Relaxed structures: Co2NiSi6

Films of Co2NiSi6 with (100) faces were cut to different thicknesses. Each has the bulk's composition, and bare surfaces. Indices refer to the conventional cell of the ordered crystal (Immm). On the cubic axes of the simpler crystal in which Co and Ni aren't told apart, (100) is of the type {110}. The in-plane lattice was held at the bulk's, and all atoms relaxed.

The (100) surface of Co2NiSi6 (Immm), 5.7 Å film, relaxed in PBEsol (VASP):
27
Lattice="11.2878 0 0 0 5.3279 0 0 0 16.7673" pbc="T T F"
Si 3.756 1.28 6.497
Si 7.532 1.28 6.497
Si 0 1.377 6.54
Co 1.912 2.664 6.521
Ni 5.644 2.664 6.493
Co 9.375 2.664 6.521
Si 0 3.951 6.54
Si 3.756 4.048 6.497
Si 7.532 4.048 6.497
Ni 0 0 8.384
Co 3.774 0 8.384
Co 7.513 0 8.384
Si 5.644 1.323 8.384
Si 1.924 1.356 8.384
Si 9.364 1.356 8.384
Si 1.924 3.971 8.384
Si 5.644 4.004 8.384
Si 9.364 3.971 8.384
Si 0 1.377 10.228
Co 1.912 2.664 10.246
Co 9.375 2.664 10.246
Si 0 3.951 10.228
Si 3.756 1.28 10.27
Si 7.532 1.28 10.27
Ni 5.644 2.664 10.274
Si 3.756 4.048 10.27
Si 7.532 4.048 10.27
